Crystal record: Li8IrO6 (P63cm)

This crystal was built from Li8CoO6 (P63cm) by replacing Co by Ir.

PBE: plane-wave DFT (VASP), gave the structure
MACE-MPA-0: machine-learned potential, relaxed for itself

Computing times, on virtual CPUs of a shared server
Method | k-points | One run
PBE (VASP) | 7×7×3 | 2 min on 4 CPUs
r2SCAN (VASP) | 7×7×3 | 8.2 min on 8 CPUs
MACE-MPA-0 | n/a | 1 s on 1 CPU
One run is the wall time to compute the 30-atom cell from scratch, at fixed geometry with those k-points, plus any analysis of its bands, orbitals and charges, which differs between methods.

A machine-learned potential finds that this structure, once disturbed, distorts and gains at least 35 meV per atom. The density of states is a broadened average over interpolated bands, and can be 20% or more from the value at the Fermi level itself. A review of the runs doubts the density of states from PBE (VASP) and r2SCAN (VASP), as the k-mesh, or the interpolation on it, may be too coarse.

The crystal is hexagonal, P63cm (No. 185), with a = 5.610 Å, c = 10.847 Å. Its sites are Li 6c (0, 0.3173, 0.2637), 6c (0, 0.6336, 0.1354), 4b (1/3, 2/3, 0.4001); O 6c (0, 0.3322, 0.4545), 4b (1/3, 2/3, 0.2198), 2a (0, 0, 0.1832); Ir 2a (0, 0, 0.4585).

Formation energy (eV/atom): PBE gives −1.581
Volume per atom (Å³): PBE gives 9.86, MACE-MPA-0 gives 10.04
Bulk modulus (GPa): MACE-MPA-0 gives 65
Density of states within 0.4 eV of E_F (states/eV per atom): PBE gives 0.07

It has no band gap in PBE, and the states at the Fermi level are mainly Ir d and O p. With 9×9×4 k-points in place of 7×7×3, PBE gives a density of states within 0.4 eV of E_F of 0.10 states/eV per atom.

A sample of this composition has been made, with a cell that fits R-3 (Kroeschell et al., 1986).

At 0 K, MACE-MPA-0 finds it unstable, with imaginary vibration at the zone centre (down to 54i cm⁻¹).